Crystal record: Ti5Mo4Co (P4/mmm)

This crystal was modelled from Ta5Mo4Co (P4/mmm) by replacing Ta by Ti.

The geometry is from r2SCAN (our DFT code, 500 eV cutoff) under symmetry constraints. Single-point runs followed with PBEsol+SOC (VASP). Values from PBEsol (our DFT code) follow a separate relaxation.

Computing times, on virtual CPUs of a shared AMD EPYC server
Method | k-points | One run
r2SCAN (our DFT code) | 9×9×2 | 2.3 min on 1 CPU
PBEsol (our DFT code) | 9×9×2 | 65 s on 1 CPU
PBEsol+SOC (VASP) | 9×9×2 | not given
mTASK (VASP) | 9×9×2 | not given
r2SCAN+rVV10 (VASP) | 9×9×2 | not given
PBEsol+DMFT (w2dynamics) | 12×12×2 | not given
One run is the wall time to compute the 10-atom cell from scratch, at fixed geometry with those k-points, plus any analysis of its bands, orbitals and charges, which differs between methods. DMFT's k-points and times are for primitive cells, which can have fewer atoms, and one run covers its bands and all the iterations of its loop.

r2SCAN tends to overstate a metal's moments. The density of states is a broadened average over interpolated bands, and can be 20% or more from the value at the Fermi level itself. Bulk Ti5Mo4Co was computed with parallel spins. At its relaxed geometry under PBEsol, one antiparallel start ends within 15 meV per magnetic atom, so the true order is left open. That test may not hold for r2SCAN, which finds much larger moments.

Property | Method and value
Formation energy (eV/atom) | r2SCAN gives −0.098, PBEsol gives −0.130
Spin moment per atom (μB) | r2SCAN gives 0.01, PBEsol gives 0.03, PBEsol+SOC gives 0.00
Volume per atom (Å³) | r2SCAN gives 15.23, PBEsol gives 14.77
Bulk modulus (GPa) | r2SCAN gives 174, PBEsol gives 185
Density of states at E_F (states/eV per atom) | r2SCAN gives 1.27, PBEsol gives 1.31, PBEsol+SOC gives 1.41

It has no band gap in r2SCAN, and the states at the Fermi level are mainly Ti d and Mo d. The machine-learned potential SevenNet-0 disagrees on the formation energy, giving −0.388 eV/atom. Dynamical mean-field theory (PBEsol+DMFT in w2dynamics; U = 7.3 eV and J = 0.88 eV on Co d; U = 3.2 eV and J = 0.53 eV on Mo d; U = 3.7 eV and J = 0.57 eV on Ti d) describes the paramagnet at 600 K. Such results depend on U and J. The paramagnet is a Fermi liquid. It has a mass enhancement of 1.2 and no large unscreened d moment.

At 0 K, PBEsol finds no imaginary vibration at the zone centre, though the machine-learned potential SevenNet-0 finds a vibration that is very soft or unstable.

Tetragonal, P4/mmm (No. 123), with a = 3.113 Å, c = 15.717 Å
Co 1d (1/2, 1/2, 1/2)
Mo 2h (1/2, 1/2, 0.1014), 2h (1/2, 1/2, 0.3055)
Ti 1a (0, 0, 0), 2g (0, 0, 0.2053), 2g (0, 0, 0.4063)